Relaxed structures: PtNi3Ga4

Biaxial strain was applied to PtNi3Ga4 in the (0001) plane. Positive strain is tensile. Indices refer to the conventional cell of the ordered crystal (R3). On the cubic axes of the simpler crystal in which Ni and Pt aren't told apart, (0001) is of the type {111}. The atoms and the rest of the lattice relaxed, so that the only stress is the imposed one.

PtNi3Ga4 (R3), relaxed in PBE (Quantum ESPRESSO):
{"group": "R3", "cell": {"a": 6.719, "c": 8.269}, "sites": [["Ga", "3a", 0, 0, 0.6676], ["Ga", "9b", 0.0334, 0.2629, 0.1086], ["Ni", "9b", 0.0949, 0.6901, 0.5482], ["Pt", "3a", 0, 0, 0.362]]}

PtNi3Ga4 (R3), +0.5% biaxial strain in the (0001) plane, relaxed in PBE (Quantum ESPRESSO):
{"group": "R3", "cell": {"a": 6.752, "c": 8.227}, "sites": [["Ga", "3a", 0, 0, 0.6686], ["Ga", "9b", 0.0334, 0.2634, 0.1084], ["Ni", "9b", 0.0933, 0.6896, 0.548], ["Pt", "3a", 0, 0, 0.3621]]}

PtNi3Ga4 (R3), +1% biaxial strain in the (0001) plane, relaxed in PBE (Quantum ESPRESSO):
{"group": "R3", "cell": {"a": 6.786, "c": 8.187}, "sites": [["Ga", "3a", 0, 0, 0.6696], ["Ga", "9b", 0.0336, 0.264, 0.1082], ["Ni", "9b", 0.0916, 0.6891, 0.5479], ["Pt", "3a", 0, 0, 0.362]]}

PtNi3Ga4 (R3), +1.5% biaxial strain in the (0001) plane, relaxed in PBE (Quantum ESPRESSO):
{"group": "R3", "cell": {"a": 6.819, "c": 8.146}, "sites": [["Ga", "3a", 0, 0, 0.6708], ["Ga", "9b", 0.0334, 0.2644, 0.1079], ["Ni", "9b", 0.0897, 0.6886, 0.5478], ["Pt", "3a", 0, 0, 0.3621]]}

PtNi3Ga4 (R3), +1.5% biaxial strain in the (0001) plane, other dimensions held, relaxed in PBE (Quantum ESPRESSO):
{"group": "R3", "cell": {"a": 6.819, "c": 8.269}, "sites": [["Ga", "3a", 0, 0, 0.6692], ["Ga", "9b", 0.0342, 0.2638, 0.1083], ["Ni", "9b", 0.0921, 0.6878, 0.5476], ["Pt", "3a", 0, 0, 0.363]]}
